Crystal record: ZrAuGa (C2/m)

The starting structure is a calculated one from the Alexandria database (agm003066630).

Method
Structure relaxed by r2SCAN in a DFT program. Relaxed separately: the hybrid HSE06.

Computing times, on virtual CPUs of a shared Intel Xeon server
Method | k-points | One run
r2SCAN | 10×10×7 | 2.7 min on 1 CPU
r2SCAN+D3(BJ)-ATM | 10×10×7 | 2.1 min on 1 CPU
HSE06 | 8×8×6 | 99 s on 6 CPUs
One run is the wall time to compute the 6-atom cell from scratch, at fixed geometry with those k-points, plus any analysis of its bands, orbitals and charges, which differs between methods.

The plasma energy is the unscreened one, from the bands' slopes on the Fermi surface, which was sampled on a fine grid of its own, and not on the k-mesh. It is not the plasmon's energy, which is shifted by transitions between bands. Among metals that have been measured, Drude fits to optical data mostly come within 10% of such values for simple and noble metals. They are up to about 40% lower for transition metals and their compounds, and lower still for strongly correlated ones. The mean over directions is a root mean square. Spin-orbit coupling can matter with Au: in tests on metals with 5d elements, it lowered the plasma energy by 5% typically and 17% at most. The resistivity is only the part that phonons cause in a perfect, ordered crystal, by the Boltzmann equation with harmonic phonons and no thermal expansion. In tests, half of 74 compounds measured 1.1 to 2 times r2SCAN's value, or 1.2 to 2.1 times PBEsol's, in part from their defects. A quarter measured more, carbides often several times as much, and a few about a third less than was computed. Spin-orbit coupling is left out, and can matter with Au: in tests with Ta, W, Re, Ir and Pt, leaving it out put the resistivity 4 to 36% low. With a mean free path under about 3 nm a real metal's resistivity begins to saturate. That is left out, and may be why PBEsol puts titanium's and vanadium's about 25% high. Vanadium's is 60% high in r2SCAN, which makes its coupling too strong. The mean over directions is the inverse of the mean conductivity, and is near a polycrystal's value. HSE06 tends to make a metal's bands too wide and its moments too large, so a GGA is often nearer to measurement.

Structure
The crystal is monoclinic, C2/m (No. 12), with a = 10.096 Å, b = 4.317 Å, c = 6.588 Å, β = 130.2°. Its sites are Ga 4i (0.3415, 0, 0.311); Zr 4i (0.0360, 0, 0.281); Au 4i (0.6719, 0, 0.121).

Properties
Method | Formation energy (eV/atom) | Volume per atom (Å³) | Resistivity from phonons at 300 K (mean over directions), in μΩ cm | Drude plasma energy (mean over directions), in eV
r2SCAN | −0.626 | 18.29 | 50.1 | 4.18
HSE06 | −0.616 | 18.29 | n/a | n/a

It has no band gap in r2SCAN, and the states at the Fermi level are mainly Zr d. It has none in HSE06 either.

Stability
At 0 K, r2SCAN finds no imaginary vibration in a supercell of 192 atoms.